Relaxed structures: CoNi2

The outermost plane of Ni on both faces of a (001) film of CoNi2 was replaced by Fe, Cu or Pt. The film has 18 atoms in its cell. They relaxed, at the in-plane lattice that an earlier step gave it.

A (001) film of CoNi2, about 12 Å thick ({111} on the underlying cubic axes), spin-polarized, relaxed in PBEsol:
18
Lattice="4.2467 0 0 -2.114 3.6723 0 0 0 22.991" pbc="T T F"
Ni 2.134 2.426 6.521
Ni 0.01 3.65 6.524
Co -0.001 1.208 6.551
Co 2.857 1.206 8.481
Ni 0.727 2.42 8.496
Ni -1.393 3.644 8.5
Ni 1.44 1.185 10.498
Co -0.689 2.405 10.495
Ni 1.446 3.633 10.495
Ni 0.034 1.174 12.496
Co 2.169 2.402 12.496
Ni 0.04 3.622 12.493
Ni 2.873 1.163 14.491
Ni 0.752 2.387 14.495
Co -1.378 3.601 14.51
Co 1.481 3.599 16.44
Ni 1.47 1.156 16.467
Ni -0.655 2.38 16.47

A (001) film of CoNi2, about 12 Å thick ({111} on the underlying cubic axes), spin-polarized, relaxed in r2SCAN:
18
Lattice="4.2467 0 0 -2.114 3.6723 0 0 0 22.991" pbc="T T F"
Ni 2.081 0.025 6.499
Co -0.042 1.262 6.5
Ni 2.091 2.492 6.487
Ni 0.696 0.014 8.47
Co 2.834 1.251 8.454
Ni 0.706 2.46 8.474
Ni 1.433 1.192 10.485
Co -0.689 2.416 10.49
Ni 1.445 3.644 10.489
Ni 0.034 1.162 12.502
Co 2.169 2.39 12.501
Ni 0.047 3.614 12.506
Ni 2.898 1.12 14.521
Ni 0.774 2.346 14.517
Co -1.355 3.556 14.537
Ni 1.513 1.109 16.492
Ni -0.612 2.314 16.504
Co 1.522 3.544 16.491

A (001) film of CoNi2, about 12 Å thick ({111} on the underlying cubic axes), with Fe for the outermost Ni, spin-polarized, relaxed in PBEsol:
18
Lattice="4.2467 0 0 -2.114 3.6723 0 0 0 22.9496" pbc="T T F"
Fe 2.148 2.422 6.449
Fe 0.025 3.648 6.445
Co 0.017 1.2 6.505
Co 2.856 1.191 8.456
Ni 0.736 2.419 8.461
Ni -1.382 3.637 8.46
Ni 1.441 1.184 10.478
Co -0.691 2.404 10.485
Ni 1.446 3.631 10.477
Ni 0.034 1.176 12.473
Co 2.171 2.402 12.464
Ni 0.038 3.622 12.471
Ni 2.862 1.169 14.489
Ni 0.744 2.387 14.489
Co -1.377 3.615 14.493
Co 1.463 3.607 16.444
Fe 1.455 1.159 16.504
Fe -0.669 2.385 16.501

A (001) film of CoNi2, about 12 Å thick ({111} on the underlying cubic axes), with Fe for the outermost Ni, spin-polarized, relaxed in r2SCAN:
18
Lattice="4.2467 0 0 -2.114 3.6723 0 0 0 22.9496" pbc="T T F"
Fe 2.101 0.02 6.387
Fe 2.11 2.465 6.383
Co -0.026 1.246 6.462
Co 2.843 1.219 8.441
Ni 0.722 2.445 8.444
Ni -1.402 3.672 8.433
Ni 1.427 1.193 10.477
Co -0.705 2.422 10.472
Ni 1.436 3.648 10.466
Ni 0.043 1.159 12.484
Co 2.184 2.385 12.477
Ni 0.053 3.613 12.473
Ni 2.882 1.135 14.517
Ni 0.758 2.362 14.505
Co -1.364 3.587 14.508
Co 1.506 3.561 16.487
Fe 1.492 1.115 16.563
Fe -0.63 2.341 16.567

A (001) film of CoNi2, about 12 Å thick ({111} on the underlying cubic axes), with Cu for the outermost Ni, spin-polarized, relaxed in PBEsol:
18
Lattice="4.2467 0 0 -2.114 3.6723 0 0 0 22.9496" pbc="T T F"
Cu 2.114 2.426 6.407
Cu -0.006 3.647 6.409
Co -0.023 1.202 6.563
Co 2.868 1.2 8.481
Ni 0.74 2.419 8.481
Ni -1.38 3.64 8.482
Ni 1.435 1.181 10.486
Co -0.696 2.398 10.473
Ni 1.445 3.632 10.47
Ni 0.035 1.174 12.48
Co 2.175 2.409 12.476
Ni 0.045 3.625 12.464
Ni 2.86 1.167 14.467
Ni 0.74 2.387 14.469
Co -1.388 3.606 14.469
Co 1.503 3.604 16.387
Cu 1.486 1.159 16.541
Cu -0.634 2.381 16.543

A (001) film of CoNi2, about 12 Å thick ({111} on the underlying cubic axes), with Cu for the outermost Ni, spin-polarized, relaxed in r2SCAN:
18
Lattice="4.2467 0 0 -2.114 3.6723 0 0 0 22.9496" pbc="T T F"
Cu 2.099 2.488 6.35
Cu 2.093 0.033 6.37
Co -0.033 1.263 6.521
Ni 0.705 0.003 8.452
Co 2.821 1.25 8.476
Ni 0.723 2.466 8.458
Ni 1.421 1.196 10.476
Co -0.704 2.416 10.463
Ni 1.438 3.648 10.464
Ni 0.042 1.158 12.486
Co 2.184 2.391 12.486
Ni 0.058 3.611 12.474
Ni 2.889 1.131 14.498
Ni 0.757 2.34 14.492
Co -1.341 3.557 14.473
Co 1.512 3.543 16.428
Cu 1.501 1.101 16.58
Cu -0.62 2.318 16.6

A (001) film of CoNi2, about 12 Å thick ({111} on the underlying cubic axes), with Pt for the outermost Ni, spin-polarized, relaxed in PBEsol:
18
Lattice="4.2467 0 0 -2.114 3.6723 0 0 0 22.9496" pbc="T T F"
Pt 2.129 2.416 6.282
Pt 0.006 3.642 6.294
Co -0.005 1.194 6.454
Co 2.873 1.203 8.473
Ni 0.73 2.411 8.487
Ni -1.393 3.645 8.491
Ni 1.437 1.184 10.478
Co -0.691 2.405 10.465
Ni 1.446 3.635 10.472
Ni 0.034 1.172 12.478
Co 2.171 2.402 12.485
Ni 0.043 3.622 12.471
Ni 2.872 1.161 14.459
Ni 0.749 2.396 14.463
Co -1.393 3.603 14.476
Co 1.484 3.612 16.495
Pt 1.474 1.164 16.656
Pt -0.649 2.39 16.668

A (001) film of CoNi2, about 12 Å thick ({111} on the underlying cubic axes), with Pt for the outermost Ni, spin-polarized, relaxed in r2SCAN:
18
Lattice="4.2467 0 0 -2.114 3.6723 0 0 0 22.9496" pbc="T T F"
Pt 2.097 2.442 6.107
Pt -0.025 3.664 6.299
Co -0.038 1.221 6.43
Co 2.83 1.27 8.428
Ni 0.686 0.011 8.472
Ni 0.716 2.456 8.468
Ni 1.433 1.196 10.462
Co -0.686 2.422 10.461
Ni 1.444 3.653 10.468
Ni 0.036 1.153 12.482
Co 2.165 2.384 12.489
Ni 0.046 3.61 12.488
Ni 2.907 1.123 14.477
Ni 0.764 2.351 14.482
Co -1.351 3.536 14.522
Co 1.518 3.586 16.52
Pt 1.504 1.143 16.651
Pt -0.617 2.365 16.843
